Relaxed structures: W2Se3Te

Shear strain was applied to W2Se3Te between [1-100] and [11-20]. The strain is the decrease of the right angle between them, in hundredths of a radian. Indices refer to the conventional cell of the ordered crystal (P-3m1). Only the atoms relaxed in the strained cells.

W2Se3Te (P-3m1), +1.8% shear strain between [1-100] and [11-20], relaxed in rVV10:
{"group": "P-1", "cell": {"a": 3.384, "b": 3.411, "c": 26.943, "alpha": 90.0, "beta": 90.0, "gamma": 119.22}, "sites": [["Se", "2i", 0.333, 0.6696, 0.8165], ["Se", "2i", 0.333, 0.6696, 0.9409], ["Se", "2i", 0.3334, 0.6698, 0.3014], ["Te", "2i", 0.3334, 0.6697, 0.4342], ["W", "2i", 0.3332, 0.6659, 0.6369], ["W", "2i", 0.3336, 0.6657, 0.1213]]}

W2Se3Te (P-3m1), +3.6% shear strain between [1-100] and [11-20], relaxed in rVV10:
{"group": "P-1", "cell": {"a": 3.358, "b": 3.412, "c": 26.943, "alpha": 90.0, "beta": 90.0, "gamma": 118.44}, "sites": [["Se", "2i", 0.3329, 0.6722, 0.3014], ["Se", "2i", 0.3329, 0.6733, 0.9409], ["Se", "2i", 0.3329, 0.6733, 0.8165], ["Te", "2i", 0.333, 0.672, 0.4342], ["W", "2i", 0.3334, 0.6639, 0.1213], ["W", "2i", 0.3335, 0.6658, 0.6369]]}

W2Se3Te (P-3m1), +5.4% shear strain between [1-100] and [11-20], relaxed in rVV10:
{"group": "P-1", "cell": {"a": 3.332, "b": 3.412, "c": 26.943, "alpha": 90.0, "beta": 90.0, "gamma": 117.66}, "sites": [["Se", "2i", 0.3319, 0.6756, 0.9409], ["Se", "2i", 0.3319, 0.6756, 0.8166], ["Se", "2i", 0.3327, 0.6753, 0.3014], ["Te", "2i", 0.3327, 0.6749, 0.4342], ["W", "2i", 0.3334, 0.665, 0.6369], ["W", "2i", 0.3341, 0.6633, 0.1213]]}
